Relaxed structures: Y2GeSiO7

Biaxial strain was applied to Y2GeSiO7 in the (001) plane. Positive strain is tensile. Indices refer to the conventional cell of the ordered crystal (Cm). The atoms and the rest of the lattice relaxed, so that the only stress is the imposed one.

Y2GeSiO7 (Cm), -1% biaxial strain in the (001) plane, relaxed in PBEsol (VASP):
{"group": "Cm", "cell": {"a": 6.845, "b": 8.952, "c": 4.895, "beta": 101.61}, "sites": [["Ge", "2a", 0.2721, 0.5, 0.5878], ["O", "2a", 0.0117, 0, 0.5119], ["O", "2a", 0.1113, 0.5, 0.2641], ["O", "2a", 0.3949, 0, 0.7061], ["O", "4b", 0.2368, 0.1503, 0.2229], ["O", "4b", 0.2566, 0.3385, 0.7834], ["Si", "2a", 0.2266, 0, 0.4145], ["Y", "4b", 0.4983, 0.195, 0.0015]]}

Y2GeSiO7 (Cm), +1% biaxial strain in the (001) plane, relaxed in PBEsol (VASP):
{"group": "Cm", "cell": {"a": 6.984, "b": 9.132, "c": 4.795, "beta": 102.28}, "sites": [["Ge", "2a", 0.2785, 0.5, 0.5926], ["O", "2a", 0.0104, 0, 0.5045], ["O", "2a", 0.1104, 0.5, 0.267], ["O", "2a", 0.3909, 0, 0.7081], ["O", "4b", 0.2348, 0.1487, 0.218], ["O", "4b", 0.2601, 0.3409, 0.7894], ["Si", "2a", 0.2231, 0, 0.4095], ["Y", "4b", 0.4985, 0.193, 0.0017]]}

Y2GeSiO7 (Cm), +2% biaxial strain in the (001) plane, relaxed in PBEsol (VASP):
{"group": "Cm", "cell": {"a": 7.053, "b": 9.223, "c": 4.744, "beta": 102.59}, "sites": [["Ge", "2a", 0.2814, 0.5, 0.5951], ["O", "2a", 0.0101, 0, 0.5024], ["O", "2a", 0.1105, 0.5, 0.268], ["O", "2a", 0.3893, 0, 0.7087], ["O", "4b", 0.2335, 0.1479, 0.2154], ["O", "4b", 0.2618, 0.3419, 0.7923], ["Si", "2a", 0.2212, 0, 0.4071], ["Y", "4b", 0.4985, 0.192, 0.0017]]}

Y2GeSiO7 (Cm), +2% biaxial strain in the (001) plane, other dimensions held, relaxed in PBEsol (VASP):
{"group": "Cm", "cell": {"a": 7.053, "b": 9.223, "c": 4.85, "beta": 102.18}, "sites": [["Ge", "2a", 0.2803, 0.5, 0.5933], ["O", "2a", 0.0096, 0, 0.5015], ["O", "2a", 0.1116, 0.5, 0.2702], ["O", "2a", 0.3877, 0, 0.706], ["O", "4b", 0.2337, 0.1477, 0.2168], ["O", "4b", 0.2624, 0.3426, 0.7923], ["Si", "2a", 0.2216, 0, 0.408], ["Y", "4b", 0.4985, 0.1914, 0.0014]]}
